Relaxed structures: InAlPSb

In InAlPSb, every Sb atom was replaced by As or Bi. Each began in the structure of InAlPSb, and the atoms and the lattice relaxed within its symmetry.

InAlPSb (P2221), relaxed in LDA (GPAW):
{"group": "P222_1", "cell": {"a": 5.924, "b": 5.954, "c": 5.932}, "sites": [["Al", "2c", 0, 0.282, 0.25], ["In", "2d", 0.5, 0.2695, 0.75], ["P", "2b", 0.2334, 0.5, 0.5], ["Sb", "2a", 0.2274, 0, 0]]}

InAlPSb (P2221), relaxed in mBEEF (VASP):
{"group": "P222_1", "cell": {"a": 6.01, "b": 6.03, "c": 5.997}, "sites": [["Al", "2a", 0.2806, 0, 0.5], ["In", "2b", 0.2716, 0.5, 0], ["P", "2d", 0.5, 0.2291, 0.25], ["Sb", "2c", 0, 0.2295, 0.75]]}

InAlPAs (P2221), relaxed in r2SCAN (VASP):
{"group": "P222_1", "cell": {"a": 5.778, "b": 5.79, "c": 5.775}, "sites": [["Al", "2a", 0.2602, 0, 0.5], ["As", "2c", 0, 0.2268, 0.75], ["In", "2b", 0.2561, 0.5, 0], ["P", "2d", 0.5, 0.2286, 0.25]]}

InAlPAs (P2221), relaxed in LDA (GPAW):
{"group": "P222_1", "cell": {"a": 5.712, "b": 5.724, "c": 5.721}, "sites": [["Al", "2c", 0, 0.2605, 0.25], ["As", "2a", 0.2281, 0, 0], ["In", "2d", 0.5, 0.256, 0.75], ["P", "2b", 0.2307, 0.5, 0.5]]}

InAlPAs (P2221), relaxed in mBEEF (VASP):
{"group": "P222_1", "cell": {"a": 5.778, "b": 5.797, "c": 5.78}, "sites": [["Al", "2a", 0.2625, 0, 0.5], ["As", "2c", 0, 0.2249, 0.75], ["In", "2b", 0.2522, 0.5, 0], ["P", "2d", 0.5, 0.2304, 0.25]]}

InAlPBi (P2221), relaxed in PBEsol (VASP):
{"group": "P222_1", "cell": {"a": 6.06, "b": 6.141, "c": 6.057}, "sites": [["Al", "2c", 0, 0.2957, 0.25], ["Bi", "2a", 0.2195, 0, 0], ["In", "2d", 0.5, 0.2711, 0.75], ["P", "2b", 0.2348, 0.5, 0.5]]}

InAlPBi (P2221), relaxed in LDA (GPAW):
{"group": "P222_1", "cell": {"a": 5.994, "b": 6.08, "c": 6.0}, "sites": [["Al", "2c", 0, 0.2934, 0.25], ["Bi", "2a", 0.222, 0, 0], ["In", "2d", 0.5, 0.2723, 0.75], ["P", "2b", 0.2353, 0.5, 0.5]]}

InAlPBi (P2221), relaxed in mBEEF (VASP):
{"group": "P222_1", "cell": {"a": 6.111, "b": 6.122, "c": 6.072}, "sites": [["Al", "2c", 0, 0.2919, 0.25], ["Bi", "2a", 0.2251, 0, 0], ["In", "2d", 0.5, 0.2729, 0.75], ["P", "2b", 0.2302, 0.5, 0.5]]}

InAlPBi (P2221), held on the lattice of InAlPSb, relaxed in r2SCAN (VASP):
{"group": "P222_1", "cell": {"a": 6.023, "b": 6.03, "c": 6.005}, "sites": [["Al", "2c", 0, 0.2929, 0.25], ["Bi", "2a", 0.2215, 0, 0], ["In", "2d", 0.5, 0.2734, 0.75], ["P", "2b", 0.2318, 0.5, 0.5]]}

InAlPBi (P2221), held on the lattice of InAlPSb, relaxed in PBEsol (VASP):
{"group": "P222_1", "cell": {"a": 5.993, "b": 6.013, "c": 5.99}, "sites": [["Al", "2c", 0, 0.2987, 0.25], ["Bi", "2a", 0.2163, 0, 0], ["In", "2d", 0.5, 0.2693, 0.75], ["P", "2b", 0.2369, 0.5, 0.5]]}

InAlPBi (P2221), held on the lattice of InAlPSb, relaxed in LDA (GPAW):
{"group": "P222_1", "cell": {"a": 5.924, "b": 5.954, "c": 5.932}, "sites": [["Al", "2c", 0, 0.2961, 0.25], ["Bi", "2a", 0.2192, 0, 0], ["In", "2d", 0.5, 0.2711, 0.75], ["P", "2b", 0.237, 0.5, 0.5]]}

InAlPBi (P2221), held on the lattice of InAlPSb, relaxed in mBEEF (VASP):
{"group": "P222_1", "cell": {"a": 6.01, "b": 6.03, "c": 5.997}, "sites": [["Al", "2a", 0.2929, 0, 0.5], ["Bi", "2c", 0, 0.2232, 0.75], ["In", "2b", 0.2724, 0.5, 0], ["P", "2d", 0.5, 0.2313, 0.25]]}
